Crystal record: Ni2TeS6 (P-31m)

This crystal was derived from Pd2TeSe6 (P-31m) by replacing Pd by Ni, then replacing Se by S.

We optimised the atoms and lattice with plane-wave PBEsol in our DFT code, keeping the symmetry. We then ran the hybrid HSE06 (our DFT code) on the result.

Computing times, on virtual CPUs of a shared AMD EPYC server
Method | k-points | One run
PBEsol (our DFT code) | 6×6×6 | 25 s on 1 CPU
r2SCAN (GPAW) | 6×6×6 | not given
TASK (VASP) | 6×6×6 | not given
HSE06 (our DFT code) | 6×6×6 | 48 s on 4 CPUs
PBEsol+DMFT (w2dynamics) | 8×6×6 | not given
One run is the wall time to compute the 9-atom cell from scratch, at fixed geometry with those k-points, plus any analysis of its bands, orbitals and charges, which differs between methods. DMFT's k-points and times are for primitive cells, which can have fewer atoms, and one run covers its bands and all the iterations of its loop.

The properties listed below are for a state with no moment on Ni. The formation energy's elemental references include the S8 molecule. HSE06 tends to make a metal's bands too wide and its moments too large, so a GGA is often nearer to measurement. The density of states is a broadened average over interpolated bands, and can be 20% or more from the value at the Fermi level itself.

The crystal is trigonal (P-31m). Its primitive cell in extended XYZ format, in Å:
9
Lattice="6.0598 0 0 -3.0299 5.2479 0 0 0 4.7111" pbc="T T T"
S 2.238 0 1.278
S 3.822 0 3.433
S -1.119 1.938 1.278
S -1.911 3.31 3.433
S 1.911 3.31 1.278
S 1.119 1.938 3.433
Ni 0 3.499 0
Ni 3.03 1.749 0
Te 0 0 0

Property | PBEsol | HSE06
Formation energy (eV/atom) | −0.154 | n/a
Volume per atom (Å³) | 16.65 | n/a
Bulk modulus (GPa) | 63 | n/a
Density of states within 0.4 eV of E_F (states/eV per atom) | 0.54 | 0.43
Shear modulus (GPa) | 28 | n/a
Debye temperature from elasticity (K) | 314 | n/a

It has no band gap in PBEsol, and the states at the Fermi level are mainly S p and Ni d. It has none in HSE06 either. The machine-learned potential MACE-MPA-0 has no result, as it relaxes the crystal to another structure. Dynamical mean-field theory (PBEsol+DMFT in w2dynamics; U = 8.5 eV and J = 0.93 eV on Ni d; a static U of 3 eV on S p and 2 eV on Te p) describes the paramagnet at 600 K. Such results depend on U and J, and some true Mott insulators stay metals. The paramagnet is a Fermi liquid. It has a mass enhancement of 1.2 and no large unscreened d moment.

At 0 K, PBEsol finds no imaginary vibration at the zone centre.